Relaxed structures: TaAsBr

One point defect at a time was put into a sheet of TaAsBr: As vacancy; Ta vacancy; Br vacancy. The perfect cell has 36 atoms. Its lattice was held, and the atoms relaxed.

A neutral As vacancy in a sheet of TaAsBr, 36-atom cell, relaxed in PBE:
35
Lattice="0 12.1028 0 -10.4813 -6.0514 0 0 0 16.435" pbc="T T F"
As -5.241 1.009 6.347
As -1.747 7.06 6.347
As -3.521 -2.033 6.47
As -8.734 1.04 6.47
As -3.467 4.019 6.47
As -10.331 -2.094 6.568
As -7.138 -2.094 6.568
As -1.605 0.917 6.568
As -6.979 4.203 6.568
As -5.382 6.968 6.568
As -0.009 10.254 6.568
Ta -6.944 0.019 7.984
Ta -3.532 0.028 7.984
Ta -5.245 2.979 7.984
Ta -3.455 6.079 7.984
Ta -0.043 6.071 7.984
Ta -1.742 9.03 7.984
Ta -5.341 -3.084 8.07
Ta -1.646 2.967 8.07
Ta -8.734 3.142 8.07
Ta -10.243 -5.914 8.279
Ta -8.734 -3.301 8.279
Ta -7.226 6.189 8.279
Br -3.495 -2.018 9.841
Br -8.734 1.01 9.841
Br -3.492 4.033 9.841
Br -10.455 -2.017 9.946
Br -7.014 -2.017 9.946
Br -5.241 1.009 9.907
Br -1.734 0.986 9.946
Br -6.974 4.057 9.946
Br -5.254 7.037 9.946
Br -1.747 7.06 9.907
Br -0.013 10.108 9.946
Br -8.734 -5.043 10.333

A neutral Ta vacancy in a sheet of TaAsBr, 36-atom cell, relaxed in PBE:
35
Lattice="0 12.1028 0 -10.4813 -6.0514 0 0 0 16.435" pbc="T T F"
As -6.948 -2.012 6.461
As -3.45 -1.992 6.545
As -8.75 0.971 6.461
As -5.265 1.04 6.461
As -3.534 4.04 6.461
As 0 3.984 6.545
As -7.031 4.059 6.545
As -1.732 7.023 6.461
As -5.216 7.092 6.461
As -8.8 -5.081 6.632
As -1.681 0.971 6.632
As 0 10.161 6.632
Ta -6.988 0 8.049
Ta -3.494 6.051 8.049
Ta -8.657 -3.024 8.064
Ta -5.249 -3.03 8.056
Ta -3.534 0.066 8.064
Ta -8.772 2.958 8.064
Ta -5.232 3.021 8.056
Ta -1.824 3.027 8.064
Ta -6.948 6.118 8.064
Ta 0 6.061 8.056
Ta -1.709 9.009 8.064
Br -6.928 -1.986 9.942
Br -3.444 -1.989 9.901
Br -8.737 0.941 9.942
Br -5.297 1.045 9.942
Br 0 3.977 9.901
Br -7.037 4.063 9.901
Br -3.554 4.065 9.942
Br -1.744 6.993 9.942
Br -5.184 7.096 9.942
Br -8.599 -4.965 9.981
Br -1.882 1.087 9.981
Br 0 9.929 9.981

A neutral Br vacancy in a sheet of TaAsBr, 36-atom cell, relaxed in PBE:
35
Lattice="0 12.1028 0 -10.4813 -6.0514 0 0 0 16.435" pbc="T T F"
As -6.563 -2.027 6.32
As -1.962 1.375 6.267
As -10.263 3.668 6.32
As -0.427 4.033 6.267
As -7.203 3.819 6.353
As -5.165 7.35 6.353
As -8.705 0.447 6.479
As -5.198 0.903 6.525
As -1.637 7.071 6.525
As -2.995 10.336 6.479
As -4.059 4.357 6.554
As -8.846 -4.981 7.646
Ta -8.746 -2.194 7.57
Ta -0.729 -0.411 7.57
Ta -6.683 5.873 7.702
Ta -2.107 3.231 8.037
Ta -8.701 2.552 8.079
Ta -4.816 9.28 8.079
Ta -5.336 2.818 8.198
Ta -3.364 6.233 8.198
Ta -6.865 0.019 8.307
Ta -3.554 0.024 8.311
Ta -0.053 6.087 8.311
Ta -1.705 8.957 8.307
Br -10.479 -2.17 9.767
Br -6.958 -2.175 9.79
Br -1.616 1.079 9.767
Br -10.333 4.083 9.79
Br -7.079 4.076 9.804
Br -5.325 7.113 9.804
Br -3.621 4.105 10.054
Br -8.707 0.879 10.17
Br -5.213 1.011 10.213
Br -1.738 7.03 10.213
Br -3.371 10.122 10.17
